Relaxed structures: Cd4Hg2S3Se3

One point defect at a time was put into Cd4Hg2S3Se3: Se-on-S antisite (next to 1 Cd and 3 Hg); Hg-on-Cd antisite (site 2 of 4); Li interstitial. The perfect cell has 36 atoms. Its lattice was held, and the atoms relaxed.

Cd4Hg2S3Se3 (P3m1), relaxed in r2SCAN (VASP):
{"group": "P3m1", "cell": {"a": 4.266, "c": 20.883}, "sites": [["Cd", "1a", 0, 0, 0.0016], ["Cd", "1b", "1/3", "2/3", 0.1608], ["Cd", "1c", "2/3", "1/3", 0.3333], ["Cd", "1c", "2/3", "1/3", 0.8291], ["Hg", "1a", 0, 0, 0.5067], ["Hg", "1b", "1/3", "2/3", 0.6685], ["S", "1b", "1/3", "2/3", 0.0388], ["S", "1b", "1/3", "2/3", 0.5453], ["S", "1c", "2/3", "1/3", 0.7071], ["Se", "1a", 0, 0, 0.3783], ["Se", "1a", 0, 0, 0.8743], ["Se", "1c", "2/3", "1/3", 0.2062]]}

A neutral Se-on-S antisite (next to 1 Cd and 3 Hg) in Cd4Hg2S3Se3 (P3m1), 36-atom cell, relaxed in r2SCAN (VASP):
{"group": "P31m", "cell": {"a": 7.389, "c": 20.883}, "sites": [["Cd", "1a", 0, 0, 0.3327], ["Cd", "1a", 0, 0, 0.8338], ["Cd", "2b", "1/3", "2/3", 0.3331], ["Cd", "2b", "1/3", "2/3", 0.8295], ["Cd", "3c", 0, 0.3344, 0.0027], ["Cd", "3c", 0, 0.6666, 0.1611], ["Hg", "3c", 0, 0.3316, 0.5057], ["Hg", "3c", 0, 0.6569, 0.6667], ["S", "2b", "1/3", "2/3", 0.7076], ["S", "3c", 0, 0.665, 0.5438], ["S", "3c", 0, 0.6674, 0.0393], ["Se", "1a", 0, 0, 0.206], ["Se", "1a", 0, 0, 0.7074], ["Se", "2b", "1/3", "2/3", 0.2062], ["Se", "3c", 0, 0.333, 0.3775], ["Se", "3c", 0, 0.3358, 0.8757]]}

A neutral Se-on-S antisite (next to 1 Cd and 3 Hg) in Cd4Hg2S3Se3 (P3m1), 36-atom cell, relaxed in PBE (VASP):
{"group": "P31m", "cell": {"a": 7.465, "c": 21.096}, "sites": [["Cd", "1a", 0, 0, 0.1659], ["Cd", "1a", 0, 0, 0.6674], ["Cd", "2b", "1/3", "2/3", 0.1705], ["Cd", "2b", "1/3", "2/3", 0.6671], ["Cd", "3c", 0, 0.3345, 0.9972], ["Cd", "3c", 0, 0.6666, 0.839], ["Hg", "3c", 0, 0.3321, 0.4945], ["Hg", "3c", 0, 0.6572, 0.3332], ["S", "2b", "1/3", "2/3", 0.2922], ["S", "3c", 0, 0.6652, 0.4561], ["S", "3c", 0, 0.6675, 0.9606], ["Se", "1a", 0, 0, 0.2922], ["Se", "1a", 0, 0, 0.7942], ["Se", "2b", "1/3", "2/3", 0.794], ["Se", "3c", 0, 0.333, 0.6227], ["Se", "3c", 0, 0.3359, 0.1242]]}

A neutral Hg-on-Cd antisite (site 2 of 4) in Cd4Hg2S3Se3 (P3m1), 36-atom cell, relaxed in r2SCAN (VASP):
{"group": "P31m", "cell": {"a": 7.389, "c": 20.883}, "sites": [["Cd", "1a", 0, 0, 0.3334], ["Cd", "2b", "1/3", "2/3", 0.3333], ["Cd", "2b", "1/3", "2/3", 0.8283], ["Cd", "3c", 0, 0.3334, 0.002], ["Cd", "3c", 0, 0.6668, 0.161], ["Hg", "1a", 0, 0, 0.8299], ["Hg", "3c", 0, 0.3332, 0.5065], ["Hg", "3c", 0, 0.667, 0.6683], ["S", "1a", 0, 0, 0.7067], ["S", "2b", "1/3", "2/3", 0.7067], ["S", "3c", 0, 0.6666, 0.545], ["S", "3c", 0, 0.6669, 0.039], ["Se", "1a", 0, 0, 0.2064], ["Se", "2b", "1/3", "2/3", 0.2063], ["Se", "3c", 0, 0.3334, 0.3782], ["Se", "3c", 0, 0.3365, 0.8748]]}

A neutral Hg-on-Cd antisite (site 2 of 4) in Cd4Hg2S3Se3 (P3m1), 36-atom cell, relaxed in PBE (VASP):
{"group": "P31m", "cell": {"a": 7.465, "c": 21.096}, "sites": [["Cd", "1a", 0, 0, 0.6669], ["Cd", "2b", "1/3", "2/3", 0.1715], ["Cd", "2b", "1/3", "2/3", 0.667], ["Cd", "3c", 0, 0.3335, 0.9978], ["Cd", "3c", 0, 0.6667, 0.8393], ["Hg", "1a", 0, 0, 0.1705], ["Hg", "3c", 0, 0.3333, 0.4934], ["Hg", "3c", 0, 0.6666, 0.3315], ["S", "1a", 0, 0, 0.2932], ["S", "2b", "1/3", "2/3", 0.2928], ["S", "3c", 0, 0.6666, 0.4548], ["S", "3c", 0, 0.667, 0.9611], ["Se", "1a", 0, 0, 0.794], ["Se", "2b", "1/3", "2/3", 0.794], ["Se", "3c", 0, 0.3334, 0.622], ["Se", "3c", 0, 0.3363, 0.1251]]}

A neutral Li interstitial in Cd4Hg2S3Se3 (P3m1), 36-atom cell, spin-polarized, relaxed in r2SCAN (VASP):
{"group": "P31m", "cell": {"a": 7.389, "c": 20.883}, "sites": [["Cd", "1a", 0, 0, 0.3312], ["Cd", "1a", 0, 0, 0.8257], ["Cd", "2b", "1/3", "2/3", 0.3281], ["Cd", "2b", "1/3", "2/3", 0.8305], ["Cd", "3c", 0, 0.3324, 0.9999], ["Cd", "3c", 0, 0.6682, 0.1576], ["Hg", "3c", 0, 0.3506, 0.5012], ["Hg", "3c", 0, 0.6537, 0.6705], ["Li", "1a", 0, 0, 0.5846], ["S", "1a", 0, 0, 0.703], ["S", "2b", "1/3", "2/3", 0.7086], ["S", "3c", 0, 0.6661, 0.0359], ["S", "3c", 0, 0.6805, 0.545], ["Se", "1a", 0, 0, 0.2039], ["Se", "2b", "1/3", "2/3", 0.2017], ["Se", "3c", 0, 0.3306, 0.8728], ["Se", "3c", 0, 0.3356, 0.374]]}

A neutral Li interstitial in Cd4Hg2S3Se3 (P3m1), 36-atom cell, spin-polarized, relaxed in PBE (VASP):
{"group": "P31m", "cell": {"a": 7.465, "c": 21.096}, "sites": [["Cd", "1a", 0, 0, 0.1737], ["Cd", "1a", 0, 0, 0.6693], ["Cd", "2b", "1/3", "2/3", 0.1696], ["Cd", "2b", "1/3", "2/3", 0.672], ["Cd", "3c", 0, 0.3324, 0.9999], ["Cd", "3c", 0, 0.6679, 0.8425], ["Hg", "3c", 0, 0.348, 0.499], ["Hg", "3c", 0, 0.6546, 0.3294], ["Li", "1a", 0, 0, 0.4157], ["S", "1a", 0, 0, 0.2968], ["S", "2b", "1/3", "2/3", 0.2913], ["S", "3c", 0, 0.6662, 0.964], ["S", "3c", 0, 0.6792, 0.4549], ["Se", "1a", 0, 0, 0.7964], ["Se", "2b", "1/3", "2/3", 0.7983], ["Se", "3c", 0, 0.331, 0.1272], ["Se", "3c", 0, 0.3355, 0.6262]]}
